Relaxed structures: PdNi3SiGe3

A uniaxial stress strained PdNi3SiGe3 along [100]. Positive strain is tensile. Indices refer to the conventional cell of the ordered crystal (Pm). The atoms and the rest of the lattice relaxed, so that the only stress is the imposed one.

PdNi3SiGe3 (Pm), relaxed in LDA (VASP):
{"group": "Pm", "cell": {"a": 5.33, "b": 3.413, "c": 5.809, "beta": 90.47}, "sites": [["Ge", "1a", 0.1955, 0, 0.5964], ["Ge", "1b", 0.3297, 0.5, 0.0758], ["Ge", "1b", 0.8007, 0.5, 0.4267], ["Ni", "1a", 0.5055, 0, 0.3112], ["Ni", "1b", 0.4969, 0.5, 0.6984], ["Ni", "1b", 0.9869, 0.5, 0.8081], ["Pd", "1a", 0.0008, 0, 0.1814], ["Si", "1a", 0.684, 0, 0.902]]}

PdNi3SiGe3 (Pm), +1.2% uniaxial strain along [100], relaxed in LDA (VASP):
{"group": "Pm", "cell": {"a": 5.394, "b": 3.393, "c": 5.794, "beta": 90.49}, "sites": [["Ge", "1a", 0.1958, 0, 0.5956], ["Ge", "1b", 0.3291, 0.5, 0.0751], ["Ge", "1b", 0.8007, 0.5, 0.4274], ["Ni", "1a", 0.5056, 0, 0.3119], ["Ni", "1b", 0.4976, 0.5, 0.6976], ["Ni", "1b", 0.9868, 0.5, 0.808], ["Pd", "1a", 0.0008, 0, 0.1808], ["Si", "1a", 0.6837, 0, 0.9036]]}

PdNi3SiGe3 (Pm), +2.4% uniaxial strain along [100], relaxed in LDA (VASP):
{"group": "Pm", "cell": {"a": 5.458, "b": 3.372, "c": 5.774, "beta": 90.52}, "sites": [["Ge", "1a", 0.1963, 0, 0.595], ["Ge", "1b", 0.3283, 0.5, 0.0744], ["Ge", "1b", 0.8005, 0.5, 0.4279], ["Ni", "1a", 0.5059, 0, 0.3126], ["Ni", "1b", 0.4983, 0.5, 0.6968], ["Ni", "1b", 0.9864, 0.5, 0.8079], ["Pd", "1a", 0.0009, 0, 0.1803], ["Si", "1a", 0.6834, 0, 0.905]]}

PdNi3SiGe3 (Pm), +3.6% uniaxial strain along [100], relaxed in LDA (VASP):
{"group": "Pm", "cell": {"a": 5.522, "b": 3.33, "c": 5.782, "beta": 90.58}, "sites": [["Ge", "1a", 0.1968, 0, 0.5933], ["Ge", "1b", 0.3276, 0.5, 0.0723], ["Ge", "1b", 0.8004, 0.5, 0.4297], ["Ni", "1a", 0.5057, 0, 0.3131], ["Ni", "1b", 0.4994, 0.5, 0.6961], ["Ni", "1b", 0.9857, 0.5, 0.8079], ["Pd", "1a", 0.0009, 0, 0.1802], ["Si", "1a", 0.6836, 0, 0.9074]]}

PdNi3SiGe3 (Pm), +3.6% uniaxial strain along [100], other dimensions held, relaxed in LDA (VASP):
{"group": "Pm", "cell": {"a": 5.522, "b": 3.413, "c": 5.808, "beta": 90.48}, "sites": [["Ge", "1a", 0.1983, 0, 0.5957], ["Ge", "1b", 0.326, 0.5, 0.0751], ["Ge", "1b", 0.7989, 0.5, 0.4268], ["Ni", "1a", 0.505, 0, 0.3115], ["Ni", "1b", 0.5003, 0.5, 0.6986], ["Ni", "1b", 0.9873, 0.5, 0.8067], ["Pd", "1a", 0.9995, 0, 0.1807], ["Si", "1a", 0.6848, 0, 0.9048]]}
